Relaxed structures: Sr3MoO6

Hydrostatic pressure was applied to Sr3MoO6. The atoms and the lattice relaxed at each pressure.

Sr3MoO6 (P21/c), relaxed in PBEsol (Quantum ESPRESSO):
{"group": "P2_1/c", "cell": {"a": 5.766, "b": 6.039, "c": 10.087, "beta": 124.81}, "sites": [["Mo", "2d", 0.5, 0, 0.5], ["O", "4e", 0.1774, 0.5482, 0.7822], ["O", "4e", 0.2747, 0.1733, 0.5458], ["O", "4e", 0.4003, 0.7362, 0.5666], ["Sr", "2a", 0, 0, 0], ["Sr", "4e", 0.2601, 0.5542, 0.2448]]}

Sr3MoO6 (P21/c), at 2 GPa, relaxed in r2SCAN (VASP):
{"group": "P2_1/c", "cell": {"a": 5.791, "b": 6.049, "c": 10.119, "beta": 124.9}, "sites": [["Mo", "2d", 0.5, 0, 0.5], ["O", "4e", 0.179, 0.5456, 0.7821], ["O", "4e", 0.2753, 0.1727, 0.5456], ["O", "4e", 0.3986, 0.7356, 0.5641], ["Sr", "2a", 0, 0, 0], ["Sr", "4e", 0.2607, 0.554, 0.2461]]}

Sr3MoO6 (P21/c), at 2 GPa, relaxed in PBEsol (Quantum ESPRESSO):
{"group": "P2_1/c", "cell": {"a": 5.735, "b": 6.01, "c": 10.03, "beta": 124.86}, "sites": [["Mo", "2d", 0.5, 0, 0.5], ["O", "4e", 0.1814, 0.6731, 0.9537], ["O", "4e", 0.2678, 0.2348, 0.9336], ["O", "4e", 0.3872, 0.5478, 0.7814], ["Sr", "2a", 0, 0, 0], ["Sr", "4e", 0.2299, 0.5551, 0.2453]]}

Sr3MoO6 (P21/c), at 4 GPa, relaxed in r2SCAN (VASP):
{"group": "P2_1/c", "cell": {"a": 5.76, "b": 6.022, "c": 10.059, "beta": 124.88}, "sites": [["Mo", "2d", 0.5, 0, 0.5], ["O", "4e", 0.1823, 0.6725, 0.9539], ["O", "4e", 0.2711, 0.2344, 0.9361], ["O", "4e", 0.3854, 0.5454, 0.7815], ["Sr", "2a", 0, 0, 0], ["Sr", "4e", 0.2317, 0.5548, 0.2464]]}

Sr3MoO6 (P21/c), at 4 GPa, relaxed in PBEsol (Quantum ESPRESSO):
{"group": "P2_1/c", "cell": {"a": 5.705, "b": 5.984, "c": 9.967, "beta": 124.83}, "sites": [["Mo", "2d", 0.5, 0, 0.5], ["O", "4e", 0.1797, 0.6728, 0.9532], ["O", "4e", 0.2685, 0.2336, 0.9338], ["O", "4e", 0.3873, 0.5476, 0.7807], ["Sr", "2a", 0, 0, 0], ["Sr", "4e", 0.2301, 0.556, 0.2456]]}

Sr3MoO6 (P21/c), at 6 GPa, relaxed in r2SCAN (VASP):
{"group": "P2_1/c", "cell": {"a": 5.731, "b": 5.998, "c": 10.0, "beta": 124.84}, "sites": [["Mo", "2d", 0.5, 0, 0.5], ["O", "4e", 0.1808, 0.6722, 0.9536], ["O", "4e", 0.2716, 0.2333, 0.9362], ["O", "4e", 0.3856, 0.5452, 0.7809], ["Sr", "2a", 0, 0, 0], ["Sr", "4e", 0.2317, 0.5557, 0.2466]]}

Sr3MoO6 (P21/c), at 6 GPa, relaxed in PBEsol (Quantum ESPRESSO):
{"group": "P2_1/c", "cell": {"a": 5.676, "b": 5.96, "c": 9.908, "beta": 124.79}, "sites": [["Mo", "2d", 0.5, 0, 0.5], ["O", "4e", 0.1782, 0.6725, 0.9529], ["O", "4e", 0.2691, 0.2325, 0.9339], ["O", "4e", 0.3875, 0.5474, 0.7801], ["Sr", "2a", 0, 0, 0], ["Sr", "4e", 0.2302, 0.5569, 0.2459]]}

Sr3MoO6 (P21/c), at 8 GPa, relaxed in r2SCAN (VASP):
{"group": "P2_1/c", "cell": {"a": 5.702, "b": 5.976, "c": 9.945, "beta": 124.79}, "sites": [["Mo", "2d", 0.5, 0, 0.5], ["O", "4e", 0.1794, 0.6719, 0.9533], ["O", "4e", 0.2721, 0.2323, 0.9362], ["O", "4e", 0.3858, 0.545, 0.7803], ["Sr", "2a", 0, 0, 0], ["Sr", "4e", 0.2316, 0.5565, 0.2468]]}

Sr3MoO6 (P21/c), at 8 GPa, relaxed in PBEsol (Quantum ESPRESSO):
{"group": "P2_1/c", "cell": {"a": 5.648, "b": 5.938, "c": 9.853, "beta": 124.75}, "sites": [["Mo", "2d", 0.5, 0, 0.5], ["O", "4e", 0.1766, 0.6722, 0.9525], ["O", "4e", 0.2697, 0.2314, 0.934], ["O", "4e", 0.3878, 0.5472, 0.7795], ["Sr", "2a", 0, 0, 0], ["Sr", "4e", 0.2302, 0.5578, 0.2461]]}
